Relaxed structures: TaNbP2

Biaxial strain was applied to TaNbP2 in the (010) plane. Positive strain is tensile. Indices refer to the conventional cell of the ordered crystal (Pmm2). On the tetragonal axes of the simpler crystal in which Nb and Ta aren't told apart, (010) is of the type {100}. The atoms and the rest of the lattice relaxed, so that the only stress is the imposed one.

TaNbP2 (Pmm2), -0.5% biaxial strain in the (010) plane, relaxed in r2SCAN (VASP):
{"group": "Pmm2", "cell": {"a": 3.314, "b": 3.344, "c": 11.367}, "sites": [["Nb", "1c", 0.5, 0, 0.7494], ["Nb", "1d", 0.5, 0.5, 0.0004], ["P", "1a", 0, 0, 0.9172], ["P", "1b", 0, 0.5, 0.6666], ["P", "1c", 0.5, 0, 0.1675], ["P", "1d", 0.5, 0.5, 0.4175], ["Ta", "1a", 0, 0, 0.5002], ["Ta", "1b", 0, 0.5, 0.2506]]}

TaNbP2 (Pmm2), -0.5% biaxial strain in the (010) plane, relaxed in PBEsol (VASP):
{"group": "Pmm2", "cell": {"a": 3.298, "b": 3.329, "c": 11.23}, "sites": [["Nb", "1c", 0.5, 0, 0.7493], ["Nb", "1d", 0.5, 0.5, 0.9998], ["P", "1a", 0, 0, 0.9176], ["P", "1b", 0, 0.5, 0.6675], ["P", "1c", 0.5, 0, 0.1673], ["P", "1d", 0.5, 0.5, 0.4178], ["Ta", "1a", 0, 0, 0.5001], ["Ta", "1b", 0, 0.5, 0.25]]}

TaNbP2 (Pmm2), -1% biaxial strain in the (010) plane, relaxed in r2SCAN (VASP):
{"group": "Pmm2", "cell": {"a": 3.297, "b": 3.358, "c": 11.31}, "sites": [["Nb", "1c", 0.5, 0, 0.7492], ["Nb", "1d", 0.5, 0.5, 0.0004], ["P", "1a", 0, 0, 0.9175], ["P", "1b", 0, 0.5, 0.6666], ["P", "1c", 0.5, 0, 0.1675], ["P", "1d", 0.5, 0.5, 0.4177], ["Ta", "1a", 0, 0, 0.5003], ["Ta", "1b", 0, 0.5, 0.2503]]}

TaNbP2 (Pmm2), -1% biaxial strain in the (010) plane, relaxed in PBEsol (VASP):
{"group": "Pmm2", "cell": {"a": 3.281, "b": 3.344, "c": 11.173}, "sites": [["Nb", "1c", 0.5, 0, 0.749], ["Nb", "1d", 0.5, 0.5, 0.9999], ["P", "1a", 0, 0, 0.9179], ["P", "1b", 0, 0.5, 0.6674], ["P", "1c", 0.5, 0, 0.1672], ["P", "1d", 0.5, 0.5, 0.4181], ["Ta", "1a", 0, 0, 0.5002], ["Ta", "1b", 0, 0.5, 0.2497]]}

TaNbP2 (Pmm2), -1.5% biaxial strain in the (010) plane, relaxed in r2SCAN (VASP):
{"group": "Pmm2", "cell": {"a": 3.28, "b": 3.372, "c": 11.253}, "sites": [["Nb", "1c", 0.5, 0, 0.7489], ["Nb", "1d", 0.5, 0.5, 0.0004], ["P", "1a", 0, 0, 0.9178], ["P", "1b", 0, 0.5, 0.6666], ["P", "1c", 0.5, 0, 0.1674], ["P", "1d", 0.5, 0.5, 0.418], ["Ta", "1a", 0, 0, 0.5003], ["Ta", "1b", 0, 0.5, 0.25]]}

TaNbP2 (Pmm2), -1.5% biaxial strain in the (010) plane, relaxed in PBEsol (VASP):
{"group": "Pmm2", "cell": {"a": 3.265, "b": 3.359, "c": 11.117}, "sites": [["Nb", "1c", 0.5, 0, 0.7487], ["Nb", "1d", 0.5, 0.5, 0.9999], ["P", "1a", 0, 0, 0.9183], ["P", "1b", 0, 0.5, 0.6674], ["P", "1c", 0.5, 0, 0.1672], ["P", "1d", 0.5, 0.5, 0.4184], ["Ta", "1a", 0, 0, 0.5001], ["Ta", "1b", 0, 0.5, 0.2495]]}

TaNbP2 (Pmm2), -1.5% biaxial strain in the (010) plane, other dimensions held, relaxed in r2SCAN (VASP):
{"group": "Pmm2", "cell": {"a": 3.28, "b": 3.33, "c": 11.253}, "sites": [["Nb", "1c", 0.5, 0, 0.7493], ["Nb", "1d", 0.5, 0.5, 0.0003], ["P", "1a", 0, 0, 0.9175], ["P", "1b", 0, 0.5, 0.6668], ["P", "1c", 0.5, 0, 0.1674], ["P", "1d", 0.5, 0.5, 0.4177], ["Ta", "1a", 0, 0, 0.5003], ["Ta", "1b", 0, 0.5, 0.2503]]}

TaNbP2 (Pmm2), -1.5% biaxial strain in the (010) plane, other dimensions held, relaxed in PBEsol (VASP):
{"group": "Pmm2", "cell": {"a": 3.265, "b": 3.315, "c": 11.117}, "sites": [["Nb", "1c", 0.5, 0, 0.7491], ["Nb", "1d", 0.5, 0.5, 0.9998], ["P", "1a", 0, 0, 0.9179], ["P", "1b", 0, 0.5, 0.6676], ["P", "1c", 0.5, 0, 0.1671], ["P", "1d", 0.5, 0.5, 0.4181], ["Ta", "1a", 0, 0, 0.5001], ["Ta", "1b", 0, 0.5, 0.2498]]}
